Relaxed structures: Ti4FeZn

Films of Ti4FeZn were cut with (110) or (101) faces. Each has the bulk's composition, and bare surfaces. The in-plane lattice was held at the bulk's, and all atoms relaxed.

The (110) surface of Ti4FeZn (P4/mmm), 8.3 Å film, spin-polarized, relaxed in PBEsol:
24
Lattice="10.2211 0 0 0 4.1511 0 0 0 19.2269" pbc="T T F"
Ti 1.367 0 6.541
Ti 8.854 0 6.541
Zn 5.111 0 6.572
Ti 3.332 2.076 6.597
Ti 6.889 2.076 6.597
Fe 0 2.076 6.683
Fe 0 0 8.549
Ti 3.283 0 8.541
Ti 6.938 0 8.541
Ti 1.468 2.076 8.567
Zn 5.111 2.076 8.62
Ti 8.753 2.076 8.567
Zn 5.111 0 10.607
Ti 1.468 0 10.66
Ti 8.753 0 10.66
Fe 0 2.076 10.678
Ti 3.283 2.076 10.686
Ti 6.938 2.076 10.686
Fe 0 0 12.544
Ti 3.332 0 12.63
Ti 6.889 0 12.63
Ti 1.367 2.076 12.686
Zn 5.111 2.076 12.655
Ti 8.854 2.076 12.686

The (101) surface of Ti4FeZn (P4/mmm), 11.3 Å film, relaxed in PBEsol:
24
Lattice="10.6342 0 0 0 2.9353 0 0 0 23.4817" pbc="T T F"
Ti 0.675 1.468 6.567
Ti 7.015 0 6.746
Zn 4.543 1.468 7.312
Fe 10.001 0 7.67
Ti 2.341 0 8.245
Ti 8.176 1.468 8.607
Ti 5.891 0 9.281
Ti 0.351 1.468 9.406
Zn 3.668 1.468 10.12
Fe 9.103 0 10.413
Ti 7.176 1.468 11.311
Ti 1.682 0 11.358
Ti 4.9 0 12.123
Ti 10.041 1.468 12.171
Fe 8.113 0 13.068
Zn 2.915 1.468 13.361
Ti 6.232 1.468 14.076
Ti 0.691 0 14.201
Ti 9.041 1.468 14.875
Ti 4.241 0 15.237
Fe 7.215 0 15.811
Zn 2.04 1.468 16.169
Ti 10.202 0 16.736
Ti 5.907 1.468 16.915
